Relaxed structures: Y2ZrP3

In Y2ZrP3, a fraction x of the Y atoms was replaced by Lu. Every composition used one cell of 12 atoms with 4 of these sites, and the atoms and the lattice relaxed.

Y2ZrP3 (Fmmm), relaxed in r2SCAN+SOC:
{"group": "Fmmm", "cell": {"a": 5.54, "b": 5.541, "c": 16.572}, "sites": [["P", "4b", 0, 0, 0.5], ["P", "8i", 0, 0, 0.1616], ["Y", "8i", 0, 0, 0.3334], ["Zr", "4a", 0, 0, 0]]}

Y2ZrP3 (Fmmm), relaxed in HISS:
{"group": "Fmmm", "cell": {"a": 5.514, "b": 5.515, "c": 16.496}, "sites": [["P", "4b", 0, 0, 0.5], ["P", "8i", 0, 0, 0.1614], ["Y", "8i", 0, 0, 0.3334], ["Zr", "4a", 0, 0, 0]]}

Y3LuZr2P6 (Amm2), relaxed in PBEsol (doubtful: it relaxed to a cell whose proportions differ from the given one's by over 8%):
{"group": "Amm2", "cell": {"a": 5.444, "b": 5.445, "c": 16.294}, "sites": [["Lu", "2a", 0, 0, 0.6669], ["P", "2a", 0, 0, 0.1619], ["P", "2a", 0, 0, 0.5019], ["P", "2a", 0, 0, 0.8361], ["P", "2b", 0.5, 0, 0.3382], ["P", "2b", 0.5, 0, 0.662], ["P", "2b", 0.5, 0, 0.9999], ["Y", "2a", 0, 0, 0.3336], ["Y", "2b", 0.5, 0, 0.1668], ["Y", "2b", 0.5, 0, 0.8328], ["Zr", "2a", 0, 0, 0.9998], ["Zr", "2b", 0.5, 0, 0.5001]]}

Y3LuZr2P6 (Amm2), relaxed in r2SCAN+SOC:
{"group": "Amm2", "cell": {"a": 5.512, "b": 5.513, "c": 16.495}, "sites": [["Lu", "2a", 0, 0, 0.6667], ["P", "2a", 0, 0, 0.1617], ["P", "2a", 0, 0, 0.5021], ["P", "2a", 0, 0, 0.8361], ["P", "2b", 0.5, 0, 0.3384], ["P", "2b", 0.5, 0, 0.6618], ["P", "2b", 0.5, 0, 0.9998], ["Y", "2a", 0, 0, 0.3337], ["Y", "2b", 0.5, 0, 0.1667], ["Y", "2b", 0.5, 0, 0.8329], ["Zr", "2a", 0, 0, 0.9999], ["Zr", "2b", 0.5, 0, 0.5002]]}

YLuZrP3 (Cmcm), relaxed in PBEsol (doubtful: it relaxed to a cell whose proportions differ from the given one's by over 8%):
{"group": "Cmcm", "cell": {"a": 5.418, "b": 16.22, "c": 5.417}, "sites": [["Lu", "4c", 0, 0.0827, 0.25], ["P", "4c", 0, 0.086, 0.75], ["P", "4c", 0, 0.2479, 0.25], ["P", "4c", 0, 0.4119, 0.75], ["Y", "4c", 0, 0.4164, 0.25], ["Zr", "4c", 0, 0.2496, 0.75]]}

YLuZrP3 (Cmcm), relaxed in r2SCAN+SOC:
{"group": "Cmcm", "cell": {"a": 5.483, "b": 16.414, "c": 5.482}, "sites": [["Lu", "4c", 0, 0.0828, 0.25], ["P", "4c", 0, 0.086, 0.75], ["P", "4c", 0, 0.2477, 0.25], ["P", "4c", 0, 0.4117, 0.75], ["Y", "4c", 0, 0.4164, 0.25], ["Zr", "4c", 0, 0.2497, 0.75]]}

YLuZrP3 (Cmcm), relaxed in HISS:
{"group": "Cmcm", "cell": {"a": 5.469, "b": 16.375, "c": 5.468}, "sites": [["Lu", "4c", 0, 0.0829, 0.25], ["P", "4c", 0, 0.0868, 0.75], ["P", "4c", 0, 0.2483, 0.25], ["P", "4c", 0, 0.4116, 0.75], ["Y", "4c", 0, 0.4164, 0.25], ["Zr", "4c", 0, 0.2498, 0.75]]}

YLuZrP3 (Cmcm), relaxed in HSE06:
{"group": "Cmcm", "cell": {"a": 5.473, "b": 16.388, "c": 5.472}, "sites": [["Lu", "4c", 0, 0.0829, 0.25], ["P", "4c", 0, 0.0868, 0.75], ["P", "4c", 0, 0.2483, 0.25], ["P", "4c", 0, 0.4116, 0.75], ["Y", "4c", 0, 0.4164, 0.25], ["Zr", "4c", 0, 0.2499, 0.75]]}

YLu3Zr2P6 (Amm2), relaxed in r2SCAN+SOC:
{"group": "Amm2", "cell": {"a": 5.452, "b": 5.453, "c": 16.336}, "sites": [["Lu", "2a", 0, 0, 0.3335], ["Lu", "2a", 0, 0, 0.6669], ["Lu", "2b", 0.5, 0, 0.8328], ["P", "2a", 0, 0, 0.164], ["P", "2a", 0, 0, 0.5002], ["P", "2a", 0, 0, 0.8359], ["P", "2b", 0.5, 0, 0.3381], ["P", "2b", 0.5, 0, 0.664], ["P", "2b", 0.5, 0, 0.9979], ["Y", "2b", 0.5, 0, 0.1667], ["Zr", "2a", 0, 0, 0.9998], ["Zr", "2b", 0.5, 0, 0.5002]]}

Lu2ZrP3 (I4/mmm), relaxed in r2SCAN:
{"group": "I4/mmm", "cell": {"a": 3.837, "c": 16.268}, "sites": [["Lu", "4e", 0, 0, 0.3331], ["P", "2b", 0, 0, 0.5], ["P", "4e", 0, 0, 0.164], ["Zr", "2a", 0, 0, 0]]}

Lu2ZrP3 (started in I4/mmm), relaxed in PBEsol (doubtful: it relaxed to a cell whose proportions differ from the given one's by over 8%):
{"group": "Fmmm", "cell": {"a": 5.361, "b": 5.362, "c": 16.072}, "sites": [["Lu", "8i", 0, 0, 0.3331], ["P", "4b", 0, 0, 0.5], ["P", "8i", 0, 0, 0.1642], ["Zr", "4a", 0, 0, 0]]}

Lu2ZrP3 (I4/mmm), relaxed in r2SCAN+SOC:
{"group": "I4/mmm", "cell": {"a": 3.834, "c": 16.256}, "sites": [["Lu", "4e", 0, 0, 0.3331], ["P", "2b", 0, 0, 0.5], ["P", "4e", 0, 0, 0.1641], ["Zr", "2a", 0, 0, 0]]}

Lu2ZrP3 (I4/mmm), relaxed in HISS:
{"group": "I4/mmm", "cell": {"a": 3.833, "c": 16.255}, "sites": [["Lu", "4e", 0, 0, 0.3331], ["P", "2b", 0, 0, 0.5], ["P", "4e", 0, 0, 0.1634], ["Zr", "2a", 0, 0, 0]]}

Lu2ZrP3 (I4/mmm), relaxed in HSE06:
{"group": "I4/mmm", "cell": {"a": 3.838, "c": 16.275}, "sites": [["Lu", "4e", 0, 0, 0.3331], ["P", "2b", 0, 0, 0.5], ["P", "4e", 0, 0, 0.1634], ["Zr", "2a", 0, 0, 0]]}
